Relaxed structures: WMo2CrN4

A uniaxial stress strained WMo2CrN4 along [0001]. Positive strain is tensile. The atoms and the rest of the lattice relaxed, so that the only stress is the imposed one.

WMo2CrN4 (P3m1), relaxed in PBEsol (VASP):
{"group": "P3m1", "cell": {"a": 2.793, "c": 11.13}, "sites": [["Cr", "1a", 0, 0, 0.7484], ["Mo", "1a", 0, 0, 0.2514], ["Mo", "1a", 0, 0, 0.5082], ["N", "1b", "1/3", "2/3", 0.1259], ["N", "1b", "1/3", "2/3", 0.3748], ["N", "1c", "2/3", "1/3", 0.637], ["N", "1c", "2/3", "1/3", 0.8624], ["W", "1a", 0, 0, 0.9919]]}

WMo2CrN4 (P3m1), -1.5% uniaxial strain along [0001], relaxed in PBEsol (VASP):
{"group": "P3m1", "cell": {"a": 2.804, "c": 10.963}, "sites": [["Cr", "1a", 0, 0, 0.7483], ["Mo", "1a", 0, 0, 0.2515], ["Mo", "1a", 0, 0, 0.5081], ["N", "1b", "1/3", "2/3", 0.1256], ["N", "1b", "1/3", "2/3", 0.3752], ["N", "1c", "2/3", "1/3", 0.6369], ["N", "1c", "2/3", "1/3", 0.8625], ["W", "1a", 0, 0, 0.9919]]}

WMo2CrN4 (P3m1), -3% uniaxial strain along [0001], relaxed in PBEsol (VASP):
{"group": "P3m1", "cell": {"a": 2.817, "c": 10.796}, "sites": [["Cr", "1a", 0, 0, 0.7483], ["Mo", "1a", 0, 0, 0.2515], ["Mo", "1a", 0, 0, 0.508], ["N", "1b", "1/3", "2/3", 0.1253], ["N", "1b", "1/3", "2/3", 0.3755], ["N", "1c", "2/3", "1/3", 0.6367], ["N", "1c", "2/3", "1/3", 0.8627], ["W", "1a", 0, 0, 0.992]]}

WMo2CrN4 (P3m1), -4.5% uniaxial strain along [0001], relaxed in PBEsol (VASP):
{"group": "P3m1", "cell": {"a": 2.83, "c": 10.629}, "sites": [["Cr", "1a", 0, 0, 0.7482], ["Mo", "1a", 0, 0, 0.2515], ["Mo", "1a", 0, 0, 0.508], ["N", "1b", "1/3", "2/3", 0.1251], ["N", "1b", "1/3", "2/3", 0.3757], ["N", "1c", "2/3", "1/3", 0.6366], ["N", "1c", "2/3", "1/3", 0.8629], ["W", "1a", 0, 0, 0.9921]]}

WMo2CrN4 (P3m1), -4.5% uniaxial strain along [0001], other dimensions held, relaxed in PBEsol (VASP):
{"group": "P3m1", "cell": {"a": 2.793, "c": 10.629}, "sites": [["Cr", "1a", 0, 0, 0.7483], ["Mo", "1a", 0, 0, 0.2515], ["Mo", "1a", 0, 0, 0.508], ["N", "1b", "1/3", "2/3", 0.1252], ["N", "1b", "1/3", "2/3", 0.3759], ["N", "1c", "2/3", "1/3", 0.6371], ["N", "1c", "2/3", "1/3", 0.862], ["W", "1a", 0, 0, 0.992]]}
